Computed properties of CrFeB4 (P-6m2)

The starting structure is that of ReB2 (P6_3/mmc), with Re replaced by equal parts of Cr and Fe in one ordered arrangement.

We optimised the atoms and lattice with plane-wave PBEsol in VASP, keeping the symmetry. For comparison we relaxed it with the machine-learned potential PET-OMat-S.

Computing times, on virtual CPUs of a shared server
Method | k-points | One run
PBEsol (VASP) | 16×16×6 | 98 s on 1 CPU
TPSS (VASP) | 16×16×6 | 3 min on 1 CPU
PET-OMat-S | n/a | under 1 s on 1 CPU
One run is the wall time to compute the 6-atom cell from scratch, at fixed geometry with those k-points, plus any analysis of its bands, orbitals and charges, which differs between methods.

The density of states is a broadened average over interpolated bands, and can be 20% or more from the value at the Fermi level itself. The properties listed below are for a state with no moment on Cr or Fe. The k-mesh alone can make changes of about 3% in the density of states, so its trend here is hardly resolved.

Property | PBEsol | PET-OMat-S
Formation energy (eV/atom) | −0.311 | −0.281
Volume per atom (Å³) | 7.70 | 7.86
Bulk modulus (GPa) | n/a | 262
Density of states at E_F (states/eV per atom) | 0.48 | n/a
Highest phonon at Γ (cm⁻¹) | 772 | 761

It has no band gap in PBEsol, and the states at the Fermi level are mainly Fe d and Cr d.

At 0 K, PBEsol finds no imaginary vibration at the zone centre.

Hexagonal, P-6m2 (No. 187), with a = 2.775 Å, c = 6.926 Å
B 2i (2/3, 1/3, 0.203), 2h (1/3, 2/3, 0.306)
Cr 1c (1/3, 2/3, 0)
Fe 1f (2/3, 1/3, 1/2)